Relaxed structures: Y2Co6Al3B

A uniaxial stress strained Y2Co6Al3B along [0001]. Positive strain is tensile. The atoms and the rest of the lattice relaxed, so that the only stress is the imposed one.

Y2Co6Al3B (P-6m2), spin-polarized, relaxed in PBEsol:
{"group": "P-6m2", "cell": {"a": 5.165, "c": 6.959}, "sites": [["Al", "1b", 0, 0, 0.5], ["Al", "1c", "1/3", "2/3", 0], ["Al", "1d", "1/3", "2/3", 0.5], ["B", "1a", 0, 0, 0], ["Co", "6n", 0.1566, 0.3132, 0.2286], ["Y", "1e", "2/3", "1/3", 0], ["Y", "1f", "2/3", "1/3", 0.5]]}

Y2Co6Al3B (P-6m2), -1% uniaxial strain along [0001], spin-polarized, relaxed in PBEsol:
{"group": "P-6m2", "cell": {"a": 5.188, "c": 6.889}, "sites": [["Al", "1b", 0, 0, 0.5], ["Al", "1c", "1/3", "2/3", 0], ["Al", "1d", "1/3", "2/3", 0.5], ["B", "1a", 0, 0, 0], ["Co", "6n", 0.1563, 0.3125, 0.2279], ["Y", "1e", "2/3", "1/3", 0], ["Y", "1f", "2/3", "1/3", 0.5]]}

Y2Co6Al3B (P-6m2), -1% uniaxial strain along [0001], spin-polarized, relaxed in r2SCAN (doubtful):
{"group": "P-6m2", "cell": {"a": 5.207, "c": 7.006}, "sites": [["Al", "1b", 0, 0, 0.5], ["Al", "1c", "1/3", "2/3", 0], ["Al", "1d", "1/3", "2/3", 0.5], ["B", "1a", 0, 0, 0], ["Co", "6n", 0.1569, 0.3138, 0.2285], ["Y", "1e", "2/3", "1/3", 0], ["Y", "1f", "2/3", "1/3", 0.5]]}

Y2Co6Al3B (P-6m2), -1% uniaxial strain along [0001], spin-polarized, relaxed in HSE06 (doubtful):
{"group": "P-6m2", "cell": {"a": 5.349, "c": 7.111}, "sites": [["Al", "1b", 0, 0, 0.5], ["Al", "1c", "1/3", "2/3", 0], ["Al", "1d", "1/3", "2/3", 0.5], ["B", "1a", 0, 0, 0], ["Co", "6n", 0.1576, 0.3152, 0.2305], ["Y", "1e", "2/3", "1/3", 0], ["Y", "1f", "2/3", "1/3", 0.5]]}

Y2Co6Al3B (P-6m2), -2% uniaxial strain along [0001], spin-polarized, relaxed in PBEsol:
{"group": "P-6m2", "cell": {"a": 5.209, "c": 6.82}, "sites": [["Al", "1b", 0, 0, 0.5], ["Al", "1c", "1/3", "2/3", 0], ["Al", "1d", "1/3", "2/3", 0.5], ["B", "1a", 0, 0, 0], ["Co", "6n", 0.156, 0.312, 0.2273], ["Y", "1e", "2/3", "1/3", 0], ["Y", "1f", "2/3", "1/3", 0.5]]}

Y2Co6Al3B (P-6m2), -2% uniaxial strain along [0001], spin-polarized, relaxed in r2SCAN (doubtful):
{"group": "P-6m2", "cell": {"a": 5.225, "c": 6.935}, "sites": [["Al", "1b", 0, 0, 0.5], ["Al", "1c", "1/3", "2/3", 0], ["Al", "1d", "1/3", "2/3", 0.5], ["B", "1a", 0, 0, 0], ["Co", "6n", 0.1566, 0.3132, 0.2278], ["Y", "1e", "2/3", "1/3", 0], ["Y", "1f", "2/3", "1/3", 0.5]]}

Y2Co6Al3B (P-6m2), -2% uniaxial strain along [0001], spin-polarized, relaxed in HSE06 (doubtful):
{"group": "P-6m2", "cell": {"a": 5.366, "c": 7.039}, "sites": [["Al", "1b", 0, 0, 0.5], ["Al", "1c", "1/3", "2/3", 0], ["Al", "1d", "1/3", "2/3", 0.5], ["B", "1a", 0, 0, 0], ["Co", "6n", 0.1572, 0.3145, 0.2302], ["Y", "1e", "2/3", "1/3", 0], ["Y", "1f", "2/3", "1/3", 0.5]]}

Y2Co6Al3B (P-6m2), -3% uniaxial strain along [0001], spin-polarized, relaxed in PBEsol:
{"group": "P-6m2", "cell": {"a": 5.23, "c": 6.75}, "sites": [["Al", "1b", 0, 0, 0.5], ["Al", "1c", "1/3", "2/3", 0], ["Al", "1d", "1/3", "2/3", 0.5], ["B", "1a", 0, 0, 0], ["Co", "6n", 0.1558, 0.3116, 0.2268], ["Y", "1e", "2/3", "1/3", 0], ["Y", "1f", "2/3", "1/3", 0.5]]}

Y2Co6Al3B (P-6m2), -3% uniaxial strain along [0001], spin-polarized, relaxed in r2SCAN (doubtful):
{"group": "P-6m2", "cell": {"a": 5.244, "c": 6.864}, "sites": [["Al", "1b", 0, 0, 0.5], ["Al", "1c", "1/3", "2/3", 0], ["Al", "1d", "1/3", "2/3", 0.5], ["B", "1a", 0, 0, 0], ["Co", "6n", 0.1564, 0.3127, 0.2271], ["Y", "1e", "2/3", "1/3", 0], ["Y", "1f", "2/3", "1/3", 0.5]]}

Y2Co6Al3B (P-6m2), -3% uniaxial strain along [0001], spin-polarized, relaxed in HSE06 (doubtful):
{"group": "P-6m2", "cell": {"a": 5.385, "c": 6.967}, "sites": [["Al", "1b", 0, 0, 0.5], ["Al", "1c", "1/3", "2/3", 0], ["Al", "1d", "1/3", "2/3", 0.5], ["B", "1a", 0, 0, 0], ["Co", "6n", 0.1568, 0.3136, 0.2299], ["Y", "1e", "2/3", "1/3", 0], ["Y", "1f", "2/3", "1/3", 0.5]]}

Y2Co6Al3B (P-6m2), -3% uniaxial strain along [0001], other dimensions held, spin-polarized, relaxed in PBEsol:
{"group": "P-6m2", "cell": {"a": 5.165, "c": 6.75}, "sites": [["Al", "1b", 0, 0, 0.5], ["Al", "1c", "1/3", "2/3", 0], ["Al", "1d", "1/3", "2/3", 0.5], ["B", "1a", 0, 0, 0], ["Co", "6n", 0.1566, 0.3131, 0.2279], ["Y", "1e", "2/3", "1/3", 0], ["Y", "1f", "2/3", "1/3", 0.5]]}

Y2Co6Al3B (P-6m2), -3% uniaxial strain along [0001], other dimensions held, spin-polarized, relaxed in r2SCAN (doubtful):
{"group": "P-6m2", "cell": {"a": 5.19, "c": 6.864}, "sites": [["Al", "1b", 0, 0, 0.5], ["Al", "1c", "1/3", "2/3", 0], ["Al", "1d", "1/3", "2/3", 0.5], ["B", "1a", 0, 0, 0], ["Co", "6n", 0.1569, 0.3138, 0.2282], ["Y", "1e", "2/3", "1/3", 0], ["Y", "1f", "2/3", "1/3", 0.5]]}

Y2Co6Al3B (P-6m2), -3% uniaxial strain along [0001], other dimensions held, spin-polarized, relaxed in HSE06 (doubtful):
{"group": "P-6m2", "cell": {"a": 5.333, "c": 6.967}, "sites": [["Al", "1b", 0, 0, 0.5], ["Al", "1c", "1/3", "2/3", 0], ["Al", "1d", "1/3", "2/3", 0.5], ["B", "1a", 0, 0, 0], ["Co", "6n", 0.1572, 0.3145, 0.2304], ["Y", "1e", "2/3", "1/3", 0], ["Y", "1f", "2/3", "1/3", 0.5]]}
